Relaxed structures: Zn6S3Se2Te

One point defect at a time was put into Zn6S3Se2Te: S vacancy (site 1 of 2); Se vacancy. The perfect cell has 24 atoms. Its lattice was held, and the atoms relaxed.

Zn6S3Se2Te (C222), relaxed in HSE06:
{"group": "C222", "cell": {"a": 5.64, "b": 16.861, "c": 5.643}, "sites": [["S", "2a", 0, 0, 0], ["S", "4h", 0, 0.1674, 0.5], ["Se", "4g", 0, 0.3294, 0], ["Te", "2c", 0, 0.5, 0.5], ["Zn", "4k", 0.25, 0.25, 0.727], ["Zn", "8l", 0.2271, 0.0876, 0.2361]]}

Zn6S3Se2Te (C222), relaxed in PBEsol:
{"group": "C222", "cell": {"a": 5.568, "b": 16.672, "c": 5.566}, "sites": [["S", "2d", 0, 0, 0.5], ["S", "4g", 0, 0.1671, 0], ["Se", "4h", 0, 0.3291, 0.5], ["Te", "2b", 0, 0.5, 0], ["Zn", "4k", 0.25, 0.25, 0.2256], ["Zn", "8l", 0.2264, 0.0876, 0.7356]]}

Zn6S3Se2Te (C222), relaxed in r2SCAN:
{"group": "C222", "cell": {"a": 5.608, "b": 16.765, "c": 5.603}, "sites": [["S", "2d", 0, 0, 0.5], ["S", "4g", 0, 0.1673, 0], ["Se", "4h", 0, 0.3292, 0.5], ["Te", "2b", 0, 0.5, 0], ["Zn", "4k", 0.25, 0.25, 0.2264], ["Zn", "8l", 0.2268, 0.0876, 0.7359]]}

A neutral S vacancy (site 1 of 2) in Zn6S3Se2Te (C222), 24-atom cell, relaxed in HSE06:
23
Lattice="5.6401 0 -5.6433 -5.6401 0 -5.6433 -2.82 8.4307 0" pbc="T T T"
Zn -1.331 1.386 -9.88
Zn -1.511 7.007 -9.813
S 0.012 0.033 -8.508
Se -2.793 2.832 -8.482
Se 0.012 5.537 -8.539
Zn -3.929 6.897 -7.162
Zn -4.363 1.502 -7.139
Zn 1.405 6.977 -7.123
Zn 0.788 1.943 -6.945
Zn -0.969 3.809 -6.894
Te 2.615 0.165 -5.784
S -2.642 5.462 -5.762
S -5.637 2.82 -5.658
S 2.823 5.665 -5.691
Te -5.565 8.408 -5.723
Zn -4.165 4.263 -4.447
Zn -1.537 6.945 -4.284
Zn 1.665 4.448 -4.139
Zn -1.636 1.164 -3.76
Se -2.891 2.92 -2.78
Se -0.002 5.599 -2.839
S -2.798 8.366 -2.78
Zn -1.394 4.201 -1.306

A neutral S vacancy (site 1 of 2) in Zn6S3Se2Te (C222), 24-atom cell, relaxed in PBEsol:
23
Lattice="5.568 0 -5.5658 -5.568 0 -5.5658 -2.784 8.3362 0" pbc="T T T"
Zn -1.307 1.372 -9.735
Zn -1.505 6.929 -9.669
S 0.026 0.055 -8.368
Se -2.74 2.815 -8.355
Se 0.006 5.464 -8.417
Zn -3.864 6.801 -7.082
Zn -4.3 1.485 -7.045
Zn 1.388 6.911 -7.036
Zn 0.769 1.942 -6.812
Zn -0.956 3.785 -6.763
Te 2.578 0.178 -5.708
S -2.592 5.389 -5.687
Te -5.489 8.294 -5.653
S -5.565 2.784 -5.58
S 2.781 5.612 -5.62
Zn -4.113 4.212 -4.393
Zn -1.514 6.869 -4.222
Zn 1.603 4.347 -4.144
Zn -1.607 1.162 -3.719
Se -0.001 5.524 -2.809
Se -2.875 2.885 -2.73
S -2.751 8.275 -2.748
Zn -1.38 4.159 -1.283

A neutral S vacancy (site 1 of 2) in Zn6S3Se2Te (C222), 24-atom cell, relaxed in r2SCAN:
23
Lattice="5.6083 0 -5.6028 -5.6083 0 -5.6028 -2.8042 8.3826 0" pbc="T T T"
Zn -1.322 1.38 -9.808
Zn -1.508 6.968 -9.742
Se 0.008 5.502 -8.478
S 0.014 0.041 -8.443
Se -2.772 2.822 -8.417
Zn -4.336 1.494 -7.088
Zn -3.899 6.85 -7.117
Zn 1.392 6.943 -7.077
Zn 0.776 1.943 -6.883
Zn -0.95 3.779 -6.832
Te 2.595 0.168 -5.739
S -2.62 5.423 -5.724
S 2.802 5.637 -5.656
Te -5.528 8.355 -5.683
S -5.606 2.803 -5.618
Zn -4.143 4.24 -4.42
Zn -1.532 6.902 -4.251
Zn 1.65 4.413 -4.122
Zn -1.622 1.162 -3.733
Se -2.88 2.905 -2.761
Se -0.003 5.561 -2.822
S -2.779 8.32 -2.76
Zn -1.389 4.179 -1.295

A neutral Se vacancy in Zn6S3Se2Te (C222), 24-atom cell, relaxed in HSE06:
23
Lattice="5.6401 0 -5.6433 -5.6401 0 -5.6433 -2.82 8.4307 0" pbc="T T T"
Zn -1.285 1.505 -9.834
Zn -1.4 6.905 -9.804
Se 0.175 5.411 -8.562
Se -2.812 2.85 -8.463
S -2.83 8.373 -8.52
Zn -4.404 1.346 -7.214
Zn 1.595 6.939 -7.248
Zn -4.114 6.922 -7.12
Zn -1.356 4.281 -7.005
Zn 0.911 1.197 -6.833
S -2.792 5.591 -5.685
S 2.847 5.598 -5.651
Te 0.035 8.409 -5.698
Te -2.783 0.045 -5.637
S -5.554 2.768 -5.645
S -0.062 2.868 -5.622
Zn 1.446 4.168 -4.362
Zn -3.804 3.857 -4.227
Zn -1.64 7.028 -4.181
Zn -1.955 2.14 -4.126
S -0.136 0.073 -2.931
Se -0.028 5.572 -2.877
Zn -1.075 4.441 -1.017

A neutral Se vacancy in Zn6S3Se2Te (C222), 24-atom cell, relaxed in PBEsol:
23
Lattice="5.568 0 -5.5658 -5.568 0 -5.5658 -2.784 8.3362 0" pbc="T T T"
Zn -1.259 1.491 -9.688
Zn -1.38 6.807 -9.682
Se 0.187 5.327 -8.458
S -2.792 8.263 -8.413
Se -2.78 2.841 -8.348
Zn 1.552 6.872 -7.162
Zn -4.362 1.367 -7.119
Zn -4.061 6.833 -7.018
Zn -1.334 4.246 -6.893
Zn 0.917 1.214 -6.781
Te -2.76 0.05 -5.579
S -2.773 5.51 -5.579
S 2.799 5.547 -5.598
Te 0.03 8.327 -5.616
S -5.458 2.749 -5.542
S -0.076 2.825 -5.536
Zn 1.415 4.137 -4.323
Zn -3.677 3.732 -4.129
Zn -1.66 6.984 -4.135
Zn -1.847 2.006 -3.986
S -0.194 0.147 -2.911
Se -0.051 5.53 -2.854
Zn -1.062 4.38 -1.011

A neutral Se vacancy in Zn6S3Se2Te (C222), 24-atom cell, relaxed in r2SCAN:
23
Lattice="5.6083 0 -5.6028 -5.6083 0 -5.6028 -2.8042 8.3826 0" pbc="T T T"
Zn -1.272 1.498 -9.762
Zn -1.394 6.852 -9.737
Se 0.182 5.37 -8.503
S -2.815 8.317 -8.464
Se -2.796 2.843 -8.404
Zn -4.382 1.354 -7.163
Zn 1.582 6.904 -7.203
Zn -4.091 6.878 -7.064
Zn -1.347 4.261 -6.949
Zn 0.905 1.202 -6.8
Te 0.033 8.372 -5.664
Te -2.775 0.045 -5.599
S -5.512 2.76 -5.596
S -0.07 2.847 -5.577
S -2.781 5.551 -5.633
S 2.825 5.565 -5.621
Zn 1.431 4.149 -4.338
Zn -3.747 3.801 -4.174
Zn -1.642 7.003 -4.158
Zn -1.926 2.098 -4.069
S -0.149 0.099 -2.917
Se -0.037 5.547 -2.861
Zn -1.068 4.411 -1.012
